Crystal record: LaY2Zr (Amm2)

This crystal was derived from LaY2Sc (Amm2) by replacing Sc by Zr.

The geometry is from r2SCAN (our DFT code, 500 eV cutoff) under symmetry constraints. Values from PBEsol (our DFT code) follow a separate relaxation.

Computing times, on virtual CPUs of a shared AMD EPYC server
Method | k-points | One run
r2SCAN (our DFT code) | 12×8×12 | 3.1 min on 1 CPU
PBEsol (our DFT code) | 12×8×12 | 95 s on 1 CPU
TASK (VASP) | 12×8×12 | not given
r2SCAN+SOC (our DFT code) | 12×8×12 | 2.9 min on 4 CPUs
HSE06 (our DFT code) | 10×7×10 | 3 min on 8 CPUs
One run is the wall time to compute the 4-atom cell from scratch, at fixed geometry with those k-points, plus any analysis of its bands, orbitals and charges, which differs between methods.

The plasma energy is the unscreened one, from the bands' slopes on the Fermi surface, which was sampled on a fine grid of its own, and not on the k-mesh. It is not the plasmon's energy, which is shifted by transitions between bands. Among metals that have been measured, Drude fits to optical data mostly come within 10% of such values for simple and noble metals. They are up to about 40% lower for transition metals and their compounds, and lower still for strongly correlated ones. The mean over directions is a root mean square. The resistivity is only the part that phonons cause in a perfect, ordered crystal, by the Boltzmann equation with harmonic phonons and no thermal expansion. In tests, half of 74 compounds measured 1.1 to 2 times r2SCAN's value, or 1.2 to 2.1 times PBEsol's, in part from their defects. A quarter measured more, carbides often several times as much, and a few about a third less than was computed. With a mean free path under about 3 nm a real metal's resistivity begins to saturate. That is left out, and may be why PBEsol puts titanium's and vanadium's about 25% high. Vanadium's is 60% high in r2SCAN, which makes its coupling too strong. The mean over directions is the inverse of the mean conductivity, and is near a polycrystal's value.

The crystal is orthorhombic (Amm2). Its primitive cell in POSCAR format:
LaY2Zr
1.0
0 -3.5115 0
5.4641 0 0
0 1.7557 6.5605
Zr Y La
1 2 1
Direct
0.6142 0.5 0.2284
0.7325 0 0.465
0.3425 0.5 0.685
0.0025 0 0.005

Method | Formation energy (eV/atom) | Volume per atom (Å³) | Resistivity from phonons at 300 K (mean over directions), in μΩ cm | Drude plasma energy (mean over directions), in eV
r2SCAN | 0.123 | 31.47 | 97 | 3.04
PBEsol | 0.118 | 29.45 | 85 | 3.30

It has no band gap in r2SCAN, and the states at the Fermi level are mainly Y d and Zr d. It has none in HSE06 either.

At 0 K, r2SCAN finds no imaginary vibration in a supercell of 128 atoms. In r2SCAN it is unstable against its elements.